Relaxed structures: ZnO

Biaxial strain was applied to ZnO in the (111) plane. Positive strain is tensile. The atoms and the rest of the lattice relaxed, so that the only stress is the imposed one.

ZnO (F-43m), relaxed in RPBE (GPAW):
{"group": "F-43m", "cell": {"a": 4.675}, "sites": [["O", "4c", 0.25, 0.25, 0.25], ["Zn", "4a", 0, 0, 0]]}

ZnO (F-43m), relaxed in PBE+D3 (CP2K):
{"group": "F-43m", "cell": {"a": 4.611}, "sites": [["O", "4c", 0.25, 0.25, 0.25], ["Zn", "4a", 0, 0, 0]]}

ZnO (F-43m), +1.5% biaxial strain in the (111) plane, relaxed in PBEsol (VASP):
{"group": "R3m", "cell": {"a": 3.272, "c": 7.792}, "sites": [["O", "3a", 0, 0, 0.2522], ["Zn", "3a", 0, 0, 0.9978]]}

ZnO (F-43m), +1.5% biaxial strain in the (111) plane, relaxed in PBE+D3 (CP2K):
{"group": "R3m", "cell": {"a": 3.31, "c": 7.887}, "sites": [["O", "3a", 0, 0, 0.2521], ["Zn", "3a", 0, 0, 0.9979]]}

ZnO (F-43m), +3% biaxial strain in the (111) plane, relaxed in PBEsol (VASP):
{"group": "R3m", "cell": {"a": 3.32, "c": 7.693}, "sites": [["O", "3a", 0, 0, 0.7458], ["Zn", "3a", 0, 0, 0.0042]]}

ZnO (F-43m), +3% biaxial strain in the (111) plane, relaxed in RPBE (GPAW):
{"group": "R3m", "cell": {"a": 3.405, "c": 7.925}, "sites": [["O", "3a", 0, 0, 0.2532], ["Zn", "3a", 0, 0, 0.9968]]}

ZnO (F-43m), +3% biaxial strain in the (111) plane, relaxed in PBE+D3 (CP2K):
{"group": "R3m", "cell": {"a": 3.359, "c": 7.789}, "sites": [["O", "3a", 0, 0, 0.2539], ["Zn", "3a", 0, 0, 0.9961]]}

ZnO (F-43m), +4.5% biaxial strain in the (111) plane, relaxed in PBEsol (VASP):
{"group": "R3m", "cell": {"a": 3.368, "c": 7.6}, "sites": [["O", "3a", 0, 0, 0.2559], ["Zn", "3a", 0, 0, 0.9941]]}

ZnO (F-43m), +4.5% biaxial strain in the (111) plane, relaxed in RPBE (GPAW):
{"group": "R3m", "cell": {"a": 3.454, "c": 7.846}, "sites": [["O", "3a", 0, 0, 0.2545], ["Zn", "3a", 0, 0, 0.9955]]}

ZnO (F-43m), +4.5% biaxial strain in the (111) plane, relaxed in PBE+D3 (CP2K):
{"group": "R3m", "cell": {"a": 3.407, "c": 7.697}, "sites": [["O", "3a", 0, 0, 0.7444], ["Zn", "3a", 0, 0, 0.0056]]}

ZnO (F-43m), +4.5% biaxial strain in the (111) plane, other dimensions held, relaxed in PBEsol (VASP):
{"group": "R3m", "cell": {"a": 3.368, "c": 7.896}, "sites": [["O", "3a", 0, 0, 0.2526], ["Zn", "3a", 0, 0, 0.9974]]}

ZnO (F-43m), +4.5% biaxial strain in the (111) plane, other dimensions held, relaxed in RPBE (GPAW):
{"group": "R3m", "cell": {"a": 3.454, "c": 8.097}, "sites": [["O", "3a", 0, 0, 0.2521], ["Zn", "3a", 0, 0, 0.9979]]}

ZnO (F-43m), +4.5% biaxial strain in the (111) plane, other dimensions held, relaxed in PBE+D3 (CP2K):
{"group": "R3m", "cell": {"a": 3.407, "c": 7.987}, "sites": [["O", "3a", 0, 0, 0.7475], ["Zn", "3a", 0, 0, 0.0025]]}
